Crystal record: Ni6BBi2 (Fm-3m)

This crystal was built from Pd6BBi2 (Fm-3m) by replacing Pd by Ni.

r2SCAN: meta-GGA DFT (VASP), gave the structure
HSE12s: hybrid DFT (VASP), at the r2SCAN geometry
PBEsol: plane-wave DFT (GPAW), relaxed for itself
PET-OMat-S: machine-learned potential, relaxed for itself

Computing times, on virtual CPUs of a shared Intel Xeon server
Method | k-points | One run
r2SCAN (VASP) | 7×7×7 | not given
PBEsol (GPAW) | 7×7×7 | 2.2 min on 2 CPUs
TM (VASP) | 7×7×7 | not given
HSE12s (VASP) | 6×6×6 | not given
PET-OMat-S | n/a | under 1 s on 1 CPU
One run is the wall time to compute the 9-atom cell from scratch, at fixed geometry with those k-points, plus any analysis of its bands, orbitals and charges, which differs between methods.

The properties listed below are for a state with no moment on Ni. HSE12s tends to make a metal's bands too wide and its moments too large, so a GGA is often nearer to measurement. HSE12s is a refit of the screened hybrid HSE06, with more exact exchange of half the range. The density of states is a broadened average over interpolated bands, and can be 20% or more from the value at the Fermi level itself.

Cubic, Fm-3m (No. 225), with a = 7.769 Å
B 4a (0, 0, 0)
Ni 24e (0, 0, 0.254)
Bi 8c (1/4, 1/4, 1/4)

Property | Method and value
Formation energy (eV/atom) | r2SCAN gives 0.103, PBEsol gives 0.019, PET-OMat-S gives 0.069
Volume per atom (Å³) | r2SCAN gives 13.03, PBEsol gives 12.80, PET-OMat-S gives 13.31
Bulk modulus (GPa) | r2SCAN gives 148, PBEsol gives 157, PET-OMat-S gives 129
Density of states at E_F (states/eV per atom) | r2SCAN gives 0.77, HSE12s gives 0.38, PBEsol gives 0.87
Shear modulus (GPa) | r2SCAN gives 27, PBEsol gives 27, PET-OMat-S gives 5
Debye temperature from elasticity (K) | r2SCAN gives 224, PBEsol gives 223, PET-OMat-S gives 96

It has no band gap in r2SCAN, and the states at the Fermi level are mainly Ni d. It has none in HSE12s either.

At 0 K, PET-OMat-S finds it unstable, with imaginary vibration in a supercell of 72 atoms (down to 58i cm⁻¹). In r2SCAN it is unstable against its elements.